Relaxed structures from a DFT study of interstitial H in HfS2 (P-3m1)

They can include metastable forms and reference structures, such as a clean host or a free molecule. Learned potentials proposed many of the starting structures, and made any amorphous part.

A periodic cell (HHf36S72, charge +1), relaxed in r2SCAN+rVV10:
109
Lattice="10.8913 -6.2881 -5.8801 0 12.5762 -5.8801 10.8913 6.2881 5.8801" pbc="T T T"
S 10.901 -2.104 -7.321
S 9.089 1.043 -7.321
S 12.711 1.04 -7.318
S 7.257 4.175 -7.316
S 10.896 4.178 -7.322
S 14.525 4.178 -7.321
S 5.463 7.334 -7.327
S 9.073 7.329 -7.326
S 12.71 7.327 -7.338
S 16.347 7.329 -7.325
S 3.638 10.475 -7.32
S 7.265 10.47 -7.322
S 10.892 10.471 -7.322
S 14.529 10.472 -7.322
S 18.155 10.47 -7.322
Hf 7.303 -0.008 -5.897
Hf 10.905 -0.014 -5.881
Hf 9.081 3.141 -5.879
Hf 12.71 3.128 -5.884
Hf 3.66 6.316 -5.909
Hf 7.271 6.273 -5.881
Hf 10.89 6.281 -5.916
Hf 14.529 6.282 -5.913
Hf 5.453 9.434 -5.883
Hf 9.076 9.424 -5.886
Hf 12.711 9.422 -5.906
Hf 16.344 9.424 -5.885
Hf 0.008 12.568 -5.885
Hf 3.631 12.569 -5.885
Hf 7.255 12.559 -5.883
Hf 10.9 12.558 -5.88
Hf 14.521 12.558 -5.88
Hf 18.165 12.558 -5.883
S 10.898 -4.204 -4.45
S 9.088 -1.062 -4.452
S 7.263 2.084 -4.452
S 10.895 2.087 -4.451
S 14.525 2.087 -4.452
S 5.444 5.231 -4.458
S 9.089 5.235 -4.454
S 12.709 5.24 -4.46
S 16.331 5.236 -4.454
S 3.635 8.378 -4.457
S 7.265 8.371 -4.454
S 10.897 8.37 -4.46
S 14.523 8.371 -4.459
S 18.155 8.372 -4.454
S 1.819 11.519 -4.45
S 9.079 11.515 -4.454
S 12.71 11.505 -4.452
S 16.341 11.515 -4.453
S 12.71 -1.061 -4.446
S 5.447 11.519 -4.447
S 19.974 11.519 -4.447
H 12.676 7.077 -2.699
S 1.819 1.039 -1.438
S 5.447 1.036 -1.441
S 9.08 1.027 -1.441
S 16.34 1.027 -1.442
S 19.974 1.034 -1.441
S 12.71 1.051 -1.428
S 3.63 4.184 -1.441
S 7.26 4.178 -1.435
S 10.89 4.199 -1.399
S 14.53 4.195 -1.405
S 18.162 4.178 -1.437
S 5.442 7.33 -1.44
S 9.097 7.304 -1.406
S 12.707 7.296 -1.358
S 16.324 7.303 -1.412
S 7.274 10.462 -1.434
S 10.905 10.471 -1.43
S 14.512 10.471 -1.431
S 9.066 13.622 -1.447
S 12.71 13.626 -1.445
S 10.892 16.762 -1.44
Hf 1.82 3.131 -0.004
Hf 5.437 3.128 -0.01
Hf 9.06 3.094 -0.012
Hf 12.71 3.125 0.024
Hf 16.362 3.094 -0.014
Hf 19.984 3.127 -0.011
Hf 3.625 6.274 0
Hf 7.226 6.28 -0.014
Hf 5.448 9.429 0
Hf 9.078 9.418 0.006
Hf 16.342 9.419 0
Hf 7.258 12.562 -0.001
Hf 10.869 12.604 -0.028
Hf 9.075 15.722 -0.002
Hf 12.711 15.724 -0.013
Hf 10.792 6.209 0.118
Hf 14.629 6.205 0.104
Hf 12.708 9.559 0.056
S 3.632 2.084 1.43
S 7.253 2.077 1.43
S 10.888 2.077 1.436
S 14.535 2.077 1.435
S 18.167 2.078 1.429
S 5.441 5.226 1.43
S 7.264 8.373 1.431
S 10.929 8.368 1.422
S 14.49 8.364 1.412
S 9.085 11.521 1.424
S 12.711 11.573 1.44
S 10.895 14.667 1.424
S 9.018 5.19 1.47
S 12.712 5.241 1.455
S 16.401 5.192 1.464

A periodic cell (HHf18S36, charge -1), relaxed in r2SCAN+rVV10:
55
Lattice="10.8913 0 0 5.4457 9.4321 0 0 0 11.7602" pbc="T T T"
Hf 0.001 -0.001 0.01
S 3.639 2.097 1.415
S 7.26 2.099 1.417
S 10.894 2.101 1.428
S 5.449 5.237 1.415
S 9.079 5.24 1.421
S 12.71 5.24 1.423
S 7.271 8.38 1.425
S 10.894 8.384 1.422
S 14.52 8.381 1.427
H 0.046 0.072 3.717
S 1.994 1.145 4.369
S 8.908 1.124 4.379
S 10.892 4.198 4.438
S 5.432 7.169 4.383
S 9.082 7.334 4.441
S 12.695 7.331 4.445
S 5.45 1.062 4.46
S 3.643 4.195 4.457
S 7.256 4.195 4.45
Hf 10.888 0.001 5.542
Hf 3.615 0.012 5.887
Hf 7.279 0.001 5.898
Hf 1.82 3.124 5.879
Hf 5.443 3.142 5.878
Hf 9.073 3.127 5.876
Hf 7.247 6.3 5.882
Hf 10.889 6.287 5.869
Hf 14.528 6.304 5.896
S 10.89 2.027 7.204
S 7.197 8.422 7.212
S 14.585 8.422 7.232
S 3.634 2.101 7.343
S 7.258 2.101 7.339
S 5.446 5.238 7.337
S 9.067 5.234 7.305
S 12.701 5.235 7.307
S 10.885 8.379 7.308
S 1.814 1.047 10.326
S 5.451 1.046 10.319
S 9.085 1.046 10.326
S 3.631 4.195 10.321
S 7.268 4.194 10.32
S 10.895 4.192 10.321
S 5.449 7.343 10.326
S 9.081 7.337 10.319
S 12.71 7.338 10.32
Hf 3.632 0.001 11.748
Hf 5.45 3.144 11.748
Hf 3.635 6.288 11.749
Hf 7.265 6.289 11.748
Hf 7.264 0.001 11.751
Hf 1.819 3.143 11.751
Hf 9.081 3.144 11.75
Hf 10.896 6.289 11.758

A periodic cell (HHf18S36, charge +1), relaxed in HSE06:
55
Lattice="10.8913 0 0 5.4457 9.4321 0 0 0 11.7602" pbc="T T T"
Hf 5.436 3.115 0.027
Hf 7.252 6.282 0.02
Hf 14.496 6.289 0.03
S 3.605 2.076 1.426
S 7.274 2.073 1.395
S 10.833 2.059 1.356
S 5.433 5.226 1.432
S 9.053 5.192 1.395
S 12.682 5.223 1.426
S 7.211 8.387 1.392
S 10.874 8.37 1.397
S 14.511 8.406 1.389
H 10.528 1.877 2.668
S 1.833 1.039 4.429
S 5.472 1.043 4.418
S 9.118 1.049 4.421
S 3.65 4.181 4.423
S 7.293 4.177 4.424
S 10.915 4.176 4.428
S 5.471 7.335 4.426
S 9.096 7.324 4.418
S 12.736 7.324 4.414
Hf 7.281 6.273 5.848
Hf 10.918 6.282 5.845
Hf 9.104 9.422 5.848
Hf 12.724 9.416 5.845
Hf 1.846 3.137 5.873
Hf 5.47 3.141 5.852
Hf 9.098 3.144 5.883
Hf 3.659 6.276 5.852
Hf 5.476 9.416 5.884
S 3.661 2.082 7.289
S 7.281 2.077 7.284
S 10.918 2.088 7.3
S 5.468 5.231 7.29
S 9.104 5.241 7.292
S 12.729 5.237 7.288
S 7.295 8.369 7.291
S 10.921 8.376 7.28
S 14.538 8.374 7.286
S 5.407 1.05 10.304
S 9.059 1.037 10.27
S 1.771 1.076 10.334
S 10.893 4.13 10.339
S 3.646 4.198 10.306
S 7.181 4.206 10.28
S 5.42 7.255 10.281
S 9.052 7.318 10.307
S 12.691 7.301 10.31
Hf 8.96 3.17 11.627
Hf 5.414 9.319 11.62
Hf 1.917 3.199 11.704
Hf 10.861 6.275 11.734
Hf 9.055 9.409 11.731
Hf 12.67 9.413 11.694

A periodic cell (HHf18S36, net moment 1 μB), relaxed in HSE06:
55
Lattice="10.8913 0 0 5.4457 9.4321 0 0 0 11.7602" pbc="T T T"
Hf 0.036 0.019 0.04
Hf 3.587 0.024 0.029
Hf 7.257 0.002 0.008
Hf 1.816 3.092 0.027
Hf 3.633 6.291 0.005
Hf 10.893 6.298 0.006
H 1.833 1.058 0.759
S 7.257 2.105 1.414
S 5.454 5.232 1.411
S 9.068 5.237 1.411
S 12.708 5.231 1.428
S 10.883 8.393 1.436
S 14.526 8.39 1.436
S 3.694 2.129 1.474
S 10.824 2.127 1.477
S 7.258 8.311 1.478
S 1.817 1.047 4.448
S 5.449 1.05 4.447
S 9.076 1.048 4.446
S 3.633 4.193 4.45
S 5.447 7.335 4.448
S 9.076 7.335 4.45
S 12.71 7.336 4.447
S 7.262 4.191 4.451
S 10.892 4.192 4.451
Hf 3.636 0 5.879
Hf 7.262 0 5.878
Hf 1.817 3.145 5.88
Hf 5.447 3.143 5.883
Hf 9.077 3.141 5.882
Hf 3.632 6.289 5.881
Hf 7.26 6.287 5.883
Hf 10.894 6.29 5.88
Hf 16.335 9.431 5.879
S 3.63 2.094 7.314
S 7.261 2.093 7.314
S 10.895 2.093 7.313
S 5.445 5.238 7.315
S 9.078 5.239 7.312
S 12.709 5.24 7.312
S 7.263 8.388 7.311
S 10.895 8.385 7.312
S 14.521 8.384 7.312
S 1.814 1.045 10.231
S 5.428 1.032 10.335
S 9.095 1.034 10.339
S 3.608 4.187 10.336
S 7.259 4.192 10.287
S 10.912 4.186 10.339
S 12.707 7.337 10.332
S 5.446 7.362 10.335
S 9.076 7.361 10.333
Hf 5.456 3.149 11.716
Hf 9.069 3.148 11.722
Hf 7.262 6.282 11.72

A periodic cell (HHf18S36, charge -1), relaxed in HSE06:
55
Lattice="10.8913 0 0 5.4457 9.4321 0 0 0 11.7602" pbc="T T T"
Hf 7.261 0.006 0.013
Hf 10.902 6.295 0.016
Hf 14.522 6.291 0.013
Hf 0.142 0.083 0.113
Hf 3.486 0.08 0.103
Hf 1.811 2.979 0.103
H 1.825 1.059 0.753
S 7.26 2.119 1.384
S 5.464 5.231 1.379
S 9.062 5.234 1.378
S 12.709 5.214 1.435
S 10.873 8.4 1.434
S 14.534 8.394 1.433
S 3.789 2.183 1.502
S 10.728 2.169 1.507
S 7.247 8.207 1.504
S 1.817 1.048 4.447
S 5.451 1.048 4.448
S 9.075 1.045 4.449
S 3.632 4.197 4.449
S 7.262 4.192 4.444
S 5.443 7.334 4.449
S 9.08 7.334 4.45
S 12.709 7.335 4.445
S 10.894 4.196 4.451
Hf 3.634 0 5.879
Hf 1.819 3.144 5.881
Hf 5.447 3.145 5.875
Hf 9.076 3.144 5.875
Hf 7.261 6.287 5.875
Hf 10.898 6.292 5.879
Hf 14.519 6.29 5.88
Hf 5.446 9.43 5.88
Hf 12.707 9.426 5.877
S 3.635 2.095 7.304
S 7.261 2.091 7.305
S 10.891 2.096 7.303
S 5.444 5.24 7.307
S 9.08 5.242 7.305
S 12.708 5.237 7.31
S 7.264 8.382 7.303
S 10.891 8.385 7.31
S 14.524 8.385 7.309
S 1.812 1.045 10.152
S 7.258 4.189 10.245
S 12.707 7.339 10.333
S 5.4 1.006 10.354
S 9.122 1.012 10.357
S 3.57 4.175 10.356
S 10.951 4.175 10.356
S 5.436 7.395 10.355
S 9.091 7.397 10.353
Hf 5.441 3.143 11.671
Hf 9.076 3.151 11.675
Hf 7.266 6.285 11.669

A periodic cell (HHf18S36, charge +1), relaxed in DD-RSH-CAM:
55
Lattice="10.8913 0 0 5.4457 9.4321 0 0 0 11.7602" pbc="T T T"
Hf 5.436 3.115 0.029
Hf 7.251 6.282 0.021
Hf 14.496 6.289 0.032
S 3.604 2.076 1.431
S 7.276 2.072 1.399
S 10.832 2.058 1.355
S 5.432 5.226 1.438
S 9.054 5.191 1.398
S 12.681 5.223 1.431
S 7.21 8.388 1.395
S 10.874 8.371 1.401
S 14.511 8.408 1.393
H 10.533 1.879 2.668
S 1.833 1.039 4.425
S 5.472 1.043 4.413
S 9.118 1.048 4.418
S 3.65 4.18 4.419
S 7.293 4.177 4.421
S 10.915 4.175 4.424
S 5.471 7.335 4.422
S 9.096 7.325 4.414
S 12.736 7.324 4.41
Hf 7.281 6.274 5.848
Hf 10.918 6.282 5.845
Hf 9.104 9.423 5.848
Hf 12.724 9.416 5.845
Hf 1.847 3.137 5.873
Hf 5.47 3.14 5.852
Hf 9.098 3.144 5.883
Hf 3.659 6.277 5.852
Hf 5.476 9.416 5.884
S 3.661 2.082 7.293
S 7.281 2.076 7.288
S 10.918 2.088 7.305
S 5.469 5.23 7.293
S 9.104 5.242 7.295
S 12.729 5.237 7.291
S 7.296 8.369 7.295
S 10.921 8.377 7.283
S 14.538 8.375 7.29
S 9.059 1.037 10.264
S 1.771 1.077 10.329
S 5.407 1.051 10.3
S 10.893 4.13 10.335
S 3.646 4.198 10.304
S 7.179 4.206 10.277
S 5.419 7.253 10.277
S 9.051 7.318 10.305
S 12.692 7.299 10.306
Hf 8.96 3.17 11.625
Hf 5.414 9.319 11.618
Hf 1.916 3.198 11.706
Hf 10.862 6.275 11.734
Hf 9.055 9.41 11.732
Hf 12.67 9.413 11.693

A periodic cell (HHf18S36, net moment 1 μB), relaxed in DD-RSH-CAM:
55
Lattice="10.8913 0 0 5.4457 9.4321 0 0 0 11.7602" pbc="T T T"
Hf 0.04 0.024 0.04
Hf 3.582 0.028 0.026
Hf 7.257 0.006 0.007
Hf 1.814 3.092 0.022
Hf 10.899 6.291 0.006
Hf 14.518 6.284 0.005
H 1.832 1.059 0.775
S 7.255 2.111 1.416
S 5.453 5.231 1.414
S 9.07 5.238 1.416
S 12.708 5.224 1.438
S 10.88 8.392 1.435
S 14.53 8.389 1.435
S 3.683 2.126 1.485
S 10.832 2.126 1.491
S 7.258 8.318 1.492
S 1.816 1.049 4.44
S 5.447 1.05 4.443
S 9.078 1.05 4.443
S 3.633 4.192 4.444
S 7.262 4.192 4.445
S 10.891 4.191 4.443
S 5.448 7.334 4.444
S 9.077 7.334 4.443
S 12.707 7.335 4.442
Hf 1.817 3.145 5.879
Hf 5.448 3.144 5.882
Hf 9.077 3.144 5.883
Hf 3.63 6.288 5.881
Hf 7.263 6.287 5.883
Hf 10.893 6.288 5.88
Hf 5.447 9.431 5.878
Hf 9.077 9.431 5.877
Hf 12.708 9.43 5.878
S 3.63 2.093 7.316
S 7.262 2.093 7.317
S 10.895 2.094 7.317
S 5.446 5.241 7.318
S 9.079 5.24 7.319
S 12.707 5.238 7.317
S 7.263 8.386 7.318
S 10.892 8.384 7.314
S 14.524 8.384 7.316
S 1.814 1.049 10.214
S 5.426 1.032 10.329
S 9.1 1.036 10.335
S 3.604 4.185 10.327
S 7.259 4.19 10.289
S 10.913 4.185 10.328
S 12.707 7.339 10.327
S 5.444 7.365 10.336
S 9.081 7.359 10.331
Hf 5.448 3.148 11.714
Hf 9.079 3.147 11.723
Hf 7.263 6.286 11.723

A periodic cell (HHf18S36, charge -1), relaxed in DD-RSH-CAM:
55
Lattice="10.8913 0 0 5.4457 9.4321 0 0 0 11.7602" pbc="T T T"
Hf 7.261 0.008 0.013
Hf 3.631 6.29 0.014
Hf 10.902 6.295 0.017
Hf 0.139 0.082 0.113
Hf 3.488 0.079 0.103
Hf 1.812 2.981 0.102
H 1.825 1.058 0.761
S 7.26 2.121 1.387
S 5.465 5.231 1.383
S 9.061 5.234 1.381
S 12.709 5.214 1.439
S 10.873 8.4 1.439
S 14.533 8.394 1.437
S 3.789 2.183 1.506
S 10.728 2.169 1.51
S 7.247 8.207 1.508
S 1.817 1.048 4.444
S 5.45 1.047 4.443
S 9.075 1.045 4.445
S 3.631 4.196 4.445
S 7.262 4.192 4.44
S 10.894 4.195 4.447
S 5.443 7.334 4.445
S 9.08 7.335 4.445
S 12.709 7.335 4.442
Hf 3.634 0 5.879
Hf 1.819 3.144 5.881
Hf 5.447 3.144 5.875
Hf 9.076 3.143 5.875
Hf 7.261 6.288 5.875
Hf 10.897 6.291 5.88
Hf 14.52 6.29 5.881
Hf 5.446 9.43 5.88
Hf 12.707 9.427 5.877
S 3.635 2.095 7.308
S 7.261 2.093 7.309
S 10.892 2.096 7.308
S 5.446 5.239 7.311
S 9.079 5.241 7.309
S 12.708 5.238 7.314
S 7.264 8.383 7.307
S 10.892 8.385 7.313
S 14.524 8.385 7.313
S 1.812 1.044 10.149
S 7.258 4.188 10.241
S 5.4 1.005 10.349
S 12.707 7.339 10.331
S 9.092 7.397 10.348
S 9.122 1.012 10.352
S 3.569 4.176 10.35
S 10.952 4.175 10.351
S 5.434 7.395 10.35
Hf 5.439 3.143 11.67
Hf 9.077 3.151 11.674
Hf 7.266 6.286 11.668
